Relaxed structures: V5Cr4

In V5Cr4, every V atom was replaced by Nb, Ta or W. Each began in the structure of V5Cr4, and the atoms and the lattice relaxed within its symmetry.

V5Cr4 (I4/mmm), relaxed in PBEsol (VASP):
{"group": "I4/mmm", "cell": {"a": 8.679, "c": 2.875}, "sites": [["Cr", "8h", 0.1684, 0.1684, 0.5], ["V", "2a", 0, 0, 0], ["V", "8i", 0, 0.3265, 0]]}

Nb5Cr4 (I4/mmm), relaxed in PBEsol (VASP):
{"group": "I4/mmm", "cell": {"a": 9.287, "c": 3.066}, "sites": [["Cr", "8h", 0.1706, 0.1706, 0.5], ["Nb", "2a", 0, 0, 0], ["Nb", "8i", 0, 0.3212, 0]]}

W5Cr4 (I4/mmm), relaxed in PBEsol (VASP):
{"group": "I4/mmm", "cell": {"a": 9.055, "c": 3.027}, "sites": [["Cr", "8h", 0.167, 0.167, 0.5], ["W", "2a", 0, 0, 0], ["W", "8i", 0, 0.3259, 0]]}

Nb5Cr4 (I4/mmm), held on the lattice of V5Cr4, relaxed in r2SCAN (VASP):
{"group": "I4/mmm", "cell": {"a": 8.742, "c": 2.892}, "sites": [["Cr", "8h", 0.1707, 0.1707, 0.5], ["Nb", "2a", 0, 0, 0], ["Nb", "8i", 0, 0.3231, 0]]}

Nb5Cr4 (I4/mmm), held on the lattice of V5Cr4, relaxed in PBEsol (VASP):
{"group": "I4/mmm", "cell": {"a": 8.679, "c": 2.875}, "sites": [["Cr", "8h", 0.1703, 0.1703, 0.5], ["Nb", "2a", 0, 0, 0], ["Nb", "8i", 0, 0.3235, 0]]}
